Relaxed structures: CoPt

The amount of Zn in CoPt was varied, by putting it in place of one Co atom in cells of 32, 16 and 8 atoms. In each cell the atoms and the lattice relaxed.

Zn substituting for Co in CoPt (R-3m), 6.25% Zn, spin-polarized, relaxed in PBEsol (VASP):
{"group": "R-3m", "cell": {"a": 10.69, "c": 12.714}, "sites": [["Co", "9e", 0, 0.5, 0], ["Co", "18f", 0, 0.2582, 0], ["Co", "18h", 0.0828, 0.1657, 0.6672], ["Pt", "3b", 0, 0, 0.5], ["Pt", "9d", 0, 0.5, 0.5], ["Pt", "18g", 0, 0.2492, 0.5], ["Pt", "18h", 0.0841, 0.1683, 0.1665], ["Zn", "3a", 0, 0, 0]]}

Zn substituting for Co in CoPt (R-3m), 12.5% Zn, spin-polarized, relaxed in PBEsol (VASP):
{"group": "R-3m", "cell": {"a": 5.35, "c": 25.514}, "sites": [["Co", "3b", 0, 0, 0.5], ["Co", "9d", 0, 0.5, 0.5], ["Co", "9e", 0, 0.5, 0], ["Pt", "6c", 0, 0, 0.2501], ["Pt", "18h", 0.002, 0.501, 0.2492], ["Zn", "3a", 0, 0, 0]]}

Zn substituting for Co in CoPt (R-3m), 25% Zn, spin-polarized, relaxed in PBEsol (VASP) (doubtful):
{"group": "R-3m", "cell": {"a": 5.366, "c": 12.816}, "sites": [["Co", "9e", 0, 0.5, 0], ["Pt", "3b", 0, 0, 0.5], ["Pt", "9d", 0, 0.5, 0.5], ["Zn", "3a", 0, 0, 0]]}
